Relaxed structures: K2IrF6

In K2IrF6, every Ir atom was replaced by Ti, Ge or Rh. Each began in the structure of K2IrF6, and the atoms and the lattice relaxed within its symmetry.

K2TiF6 (P-3m1), relaxed in r2SCAN:
{"group": "P-3m1", "cell": {"a": 5.701, "c": 4.604}, "sites": [["F", "6i", 0.1576, 0.3152, 0.2265], ["K", "2d", "1/3", "2/3", 0.7002], ["Ti", "1a", 0, 0, 0]]}

K2GeF6 (P-3m1), relaxed in r2SCAN:
{"group": "P-3m1", "cell": {"a": 5.61, "c": 4.614}, "sites": [["F", "6i", 0.1539, 0.3077, 0.2195], ["Ge", "1a", 0, 0, 0], ["K", "2d", "1/3", "2/3", 0.7009]]}

K2GeF6 (P-3m1), relaxed in PBEsol:
{"group": "P-3m1", "cell": {"a": 5.634, "c": 4.669}, "sites": [["F", "6i", 0.1542, 0.3084, 0.2182], ["Ge", "1a", 0, 0, 0], ["K", "2d", "1/3", "2/3", 0.7056]]}

K2GeF6 (P-3m1), held on the lattice of K2IrF6, relaxed in r2SCAN:
{"group": "P-3m1", "cell": {"a": 5.767, "c": 4.584}, "sites": [["F", "6i", 0.1505, 0.3011, 0.2198], ["Ge", "1a", 0, 0, 0], ["K", "2d", "1/3", "2/3", 0.7056]]}

K2GeF6 (P-3m1), held on the lattice of K2IrF6, relaxed in PBEsol:
{"group": "P-3m1", "cell": {"a": 5.773, "c": 4.61}, "sites": [["F", "6i", 0.1514, 0.3027, 0.2194], ["Ge", "1a", 0, 0, 0], ["K", "2d", "1/3", "2/3", 0.7114]]}
